Relaxed structures: InSe

Hydrostatic pressure was applied to InSe. The atoms and the lattice relaxed at each pressure.

InSe (P63/mmc), at 0.5 GPa, relaxed in PBE+D3(BJ) (GPAW):
{"group": "P6_3/mmc", "cell": {"a": 4.003, "c": 16.566}, "sites": [["In", "4f", "1/3", "2/3", 0.1663], ["Se", "4f", "1/3", "2/3", 0.5882]]}

InSe (P63/mmc), at 1 GPa, relaxed in PBE+D3(BJ) (GPAW):
{"group": "P6_3/mmc", "cell": {"a": 3.986, "c": 16.451}, "sites": [["In", "4f", "1/3", "2/3", 0.1659], ["Se", "4f", "1/3", "2/3", 0.5871]]}

InSe (P63/mmc), at 1.5 GPa, relaxed in PBE+D3(BJ) (GPAW):
{"group": "P6_3/mmc", "cell": {"a": 3.97, "c": 16.357}, "sites": [["In", "4f", "1/3", "2/3", 0.1657], ["Se", "4f", "1/3", "2/3", 0.586]]}

InSe (P63/mmc), at 2 GPa, relaxed in PBE+D3(BJ) (GPAW):
{"group": "P6_3/mmc", "cell": {"a": 3.955, "c": 16.272}, "sites": [["In", "4f", "1/3", "2/3", 0.1655], ["Se", "4f", "1/3", "2/3", 0.5852]]}
